Relaxed structures: Ag4Al3

Films of Ag4Al3 with (100) faces were cut to different thicknesses. Each has the bulk's composition, and bare surfaces. Indices refer to the conventional cell of the ordered crystal (Immm). The in-plane lattice was held at the bulk's, and all atoms relaxed.

The (100) surface of Ag4Al3 (Immm), 4.6 Å film, relaxed in r2SCAN:
21
Lattice="19.7028 0 0 0 3.8454 0 0 0 16.044" pbc="T T F"
Al 4.237 1.923 6.511
Ag 6.961 1.923 6.505
Ag 12.742 1.923 6.505
Al 15.466 1.923 6.511
Ag 1.455 1.923 6.593
Al 9.851 1.923 6.599
Ag 18.248 1.923 6.593
Al 0 0 8.022
Ag 3.007 0 8.022
Al 5.766 0 8.022
Ag 8.46 0 8.022
Ag 11.243 0 8.022
Al 13.936 0 8.022
Ag 16.696 0 8.022
Al 9.851 1.923 9.445
Ag 1.455 1.923 9.451
Al 4.237 1.923 9.533
Ag 6.961 1.923 9.539
Ag 12.742 1.923 9.539
Al 15.466 1.923 9.533
Ag 18.248 1.923 9.451

The (100) surface of Ag4Al3 (Immm), 4.6 Å film, relaxed in PBEsol:
21
Lattice="19.5125 0 0 0 3.7868 0 0 0 16.044" pbc="T T F"
Al 4.187 1.893 6.478
Ag 6.895 1.893 6.503
Ag 12.618 1.893 6.503
Al 15.326 1.893 6.478
Ag 1.439 1.893 6.6
Al 9.756 1.893 6.578
Ag 18.073 1.893 6.6
Al 0 0 8.022
Ag 2.996 0 8.022
Al 5.723 0 8.022
Ag 8.382 0 8.022
Ag 11.13 0 8.022
Al 13.79 0 8.022
Ag 16.516 0 8.022
Ag 1.439 1.893 9.444
Ag 18.073 1.893 9.444
Ag 6.895 1.893 9.541
Al 9.756 1.893 9.466
Ag 12.618 1.893 9.541
Al 4.187 1.893 9.566
Al 15.326 1.893 9.566

The (100) surface of Ag4Al3 (Immm), 6.1 Å film, relaxed in r2SCAN:
28
Lattice="19.7028 0 0 0 3.8454 0 0 0 17.566" pbc="T T F"
Ag 1.427 1.923 6.412
Ag 18.276 1.923 6.412
Al 4.213 1.923 6.609
Al 15.49 1.923 6.609
Ag 6.968 1.923 6.687
Ag 12.735 1.923 6.687
Al 9.851 1.923 6.956
Al 0 0 7.674
Ag 2.921 0 7.832
Ag 16.782 0 7.832
Al 5.664 0 8.017
Al 14.039 0 8.017
Ag 8.435 0 8.139
Ag 11.268 0 8.139
Ag 1.416 1.923 9.427
Ag 18.287 1.923 9.427
Al 4.188 1.923 9.549
Al 15.515 1.923 9.549
Ag 6.931 1.923 9.734
Ag 12.772 1.923 9.734
Al 9.851 1.923 9.892
Al 0 0 10.61
Ag 2.883 0 10.879
Ag 16.82 0 10.879
Al 5.639 0 10.957
Al 14.064 0 10.957
Ag 8.424 0 11.154
Ag 11.279 0 11.154

The (100) surface of Ag4Al3 (Immm), 6.1 Å film, relaxed in PBEsol:
28
Lattice="19.5125 0 0 0 3.7868 0 0 0 17.566" pbc="T T F"
Ag 1.421 1.893 6.427
Ag 18.092 1.893 6.427
Al 4.175 1.893 6.54
Al 15.338 1.893 6.54
Ag 6.916 1.893 6.667
Ag 12.597 1.893 6.667
Al 9.756 1.893 6.91
Al 0 0 7.691
Ag 2.925 0 7.845
Ag 16.588 0 7.845
Al 5.643 0 8.014
Al 13.869 0 8.014
Ag 8.357 0 8.156
Ag 11.156 0 8.156
Ag 1.4 1.893 9.41
Ag 18.113 1.893 9.41
Al 4.113 1.893 9.552
Al 15.4 1.893 9.552
Ag 6.831 1.893 9.721
Ag 12.681 1.893 9.721
Al 9.756 1.893 9.875
Al 0 0 10.656
Ag 2.84 0 10.899
Ag 16.672 0 10.899
Al 5.582 0 11.026
Al 13.931 0 11.026
Ag 8.335 0 11.139
Ag 11.177 0 11.139

The (100) surface of Ag4Al3 (Immm), 7.6 Å film, relaxed in r2SCAN:
35
Lattice="19.7028 0 0 0 3.8454 0 0 0 19.088" pbc="T T F"
Ag 6.929 1.923 6.526
Ag 12.774 1.923 6.526
Ag 1.426 1.923 6.621
Al 4.214 1.923 6.612
Al 9.851 1.923 6.622
Al 15.489 1.923 6.612
Ag 18.277 1.923 6.621
Al 0 0 7.935
Ag 8.454 0 7.921
Ag 11.249 0 7.921
Ag 2.963 0 7.999
Al 5.709 0 7.953
Al 13.994 0 7.953
Ag 16.739 0 7.999
Ag 1.407 1.923 9.544
Al 4.265 1.923 9.544
Ag 6.998 1.923 9.544
Al 9.851 1.923 9.544
Ag 12.705 1.923 9.544
Al 15.438 1.923 9.544
Ag 18.296 1.923 9.544
Ag 2.963 0 11.089
Al 5.709 0 11.135
Al 13.994 0 11.135
Ag 16.739 0 11.089
Al 0 0 11.153
Ag 8.454 0 11.167
Ag 11.249 0 11.167
Ag 1.426 1.923 12.467
Al 4.214 1.923 12.476
Al 9.851 1.923 12.466
Al 15.489 1.923 12.476
Ag 18.277 1.923 12.467
Ag 6.929 1.923 12.562
Ag 12.774 1.923 12.562

The (100) surface of Ag4Al3 (Immm), 7.6 Å film, relaxed in PBEsol:
35
Lattice="19.5125 0 0 0 3.7868 0 0 0 19.088" pbc="T T F"
Ag 6.875 1.893 6.519
Ag 12.638 1.893 6.519
Ag 1.412 1.893 6.628
Al 4.159 1.893 6.576
Al 9.756 1.893 6.604
Al 15.353 1.893 6.576
Ag 18.1 1.893 6.628
Al 0 0 7.935
Al 5.672 0 7.935
Ag 8.373 0 7.945
Ag 11.14 0 7.945
Al 13.84 0 7.935
Ag 2.947 0 8.008
Ag 16.566 0 8.008
Ag 1.393 1.893 9.544
Al 4.202 1.893 9.544
Ag 6.903 1.893 9.544
Al 9.756 1.893 9.544
Ag 12.609 1.893 9.544
Al 15.311 1.893 9.544
Ag 18.119 1.893 9.544
Ag 2.947 0 11.08
Ag 8.373 0 11.143
Ag 11.14 0 11.143
Ag 16.566 0 11.08
Al 0 0 11.153
Al 5.672 0 11.153
Al 13.84 0 11.153
Ag 1.412 1.893 12.46
Al 4.159 1.893 12.512
Al 9.756 1.893 12.484
Al 15.353 1.893 12.512
Ag 18.1 1.893 12.46
Ag 6.875 1.893 12.569
Ag 12.638 1.893 12.569
